Relaxed structures: GeO2

One point defect at a time was put into GeO2: O vacancy; Ge vacancy; Li interstitial. The perfect cell has 24 atoms. Its lattice was held, and the atoms relaxed.

A neutral O vacancy in GeO2 (P42/mnm), 24-atom cell, relaxed in PBEsol (Quantum ESPRESSO):
{"group": "Imm2", "cell": {"a": 6.253, "b": 11.533, "c": 6.253}, "sites": [["Ge", "2a", 0, 0, 0.0097], ["Ge", "2b", 0, 0.5, 0.9981], ["Ge", "4d", 0, 0.119, 0.514], ["Ge", "4d", 0, 0.2503, 0.003], ["Ge", "4d", 0, 0.3741, 0.4959], ["O", "2a", 0, 0, 0.2999], ["O", "2b", 0, 0.5, 0.3053], ["O", "2b", 0, 0.5, 0.6916], ["O", "4d", 0, 0.2457, 0.3087], ["O", "4d", 0, 0.253, 0.6957], ["O", "8e", 0.1928, 0.124, 0.9872], ["O", "8e", 0.193, 0.376, 0.0046]]}

A neutral Ge vacancy in GeO2 (P42/mnm), 24-atom cell, spin-polarized, relaxed in PBEsol (Quantum ESPRESSO):
{"group": "Immm", "cell": {"a": 6.253, "b": 6.253, "c": 11.533}, "sites": [["Ge", "2b", 0, 0.5, 0.5], ["Ge", "4i", 0, 0, 0.1243], ["Ge", "4i", 0, 0, 0.3753], ["Ge", "4j", 0, 0.5, 0.2445], ["O", "4e", 0.1945, 0, 0], ["O", "4f", 0.1889, 0, 0.5], ["O", "8l", 0, 0.296, 0.1311], ["O", "8l", 0, 0.3071, 0.3747], ["O", "8m", 0.1958, 0, 0.2521]]}

A neutral Li interstitial in GeO2 (P42/mnm), 24-atom cell, relaxed in PBEsol (Quantum ESPRESSO):
{"group": "C2/m", "cell": {"a": 8.843, "b": 11.533, "c": 6.253, "beta": 135.0}, "sites": [["Ge", "4f", 0.25, 0.25, 0.5], ["Ge", "4i", 0.2314, 0, 0.4664], ["Ge", "8j", 0.2475, 0.1267, 0.9992], ["Li", "2b", 0, 0.5, 0], ["O", "4i", 0.2238, 0, 0.778], ["O", "4i", 0.2443, 0.5, 0.803], ["O", "8j", 0.0529, 0.1277, 0.2877], ["O", "8j", 0.0557, 0.3793, 0.2881], ["O", "8j", 0.2363, 0.2502, 0.7902]]}
